CdCo3O4 (P3m1)

CdCo3O4 was modelled from CdZn3O4 (P3m1; itself made from ZnO by substitution) by replacing Zn by Co.

We optimised the atoms and lattice with plane-wave PBE in VASP, keeping the symmetry. For comparison we relaxed it with the machine-learned potential PET-OMat-S.

Computing times, on virtual CPUs of a shared server
Method | k-points | One run
PBE (VASP) | 12×12×3 | 4.2 min on 2 CPUs
PET-OMat-S | n/a | under 1 s on 1 CPU
One run is the wall time to compute the 8-atom cell from scratch, at fixed geometry with those k-points, plus any analysis of its bands, orbitals and charges, which differs between methods.

The density of states is a broadened average over interpolated bands, and can be 20% or more from the value at the Fermi level itself. The orbitals' densities at the program's own Fermi level add up to more than the PBE density of states. Two such values in three are over 10% too low, and some by half. PBE often misses the gap of magnetic compounds like this one. The spins were started parallel, and another order may lie lower.

Formation energy (eV/atom): PBE gives −0.707
Spin moment per atom (μB): PBE gives 1.12
Volume per atom (Å³): PBE gives 12.94, PET-OMat-S gives 13.42
Bulk modulus (GPa): PET-OMat-S gives 113
Density of states at E_F (states/eV per atom): PBE gives 0.50

It has no band gap in PBE, and the states at the Fermi level are mainly Co d.

At 0 K, PET-OMat-S finds no imaginary vibration in a supercell of 32 atoms.

The crystal is trigonal (P3m1). Its primitive cell in extended XYZ format, in Å:
8
Lattice="1.651 -2.8596 0 -3.302 0 0 0 0 -10.9652" pbc="T T T"
O 0 0 -5.893
O 0 -1.906 -9.237
O 0 0 -0.757
O 0 -1.906 -3.311
Co 0 -1.906 -0.186
Co 0 0 -2.721
Co 0 -1.906 -5.268
Cd 0 0 -8.147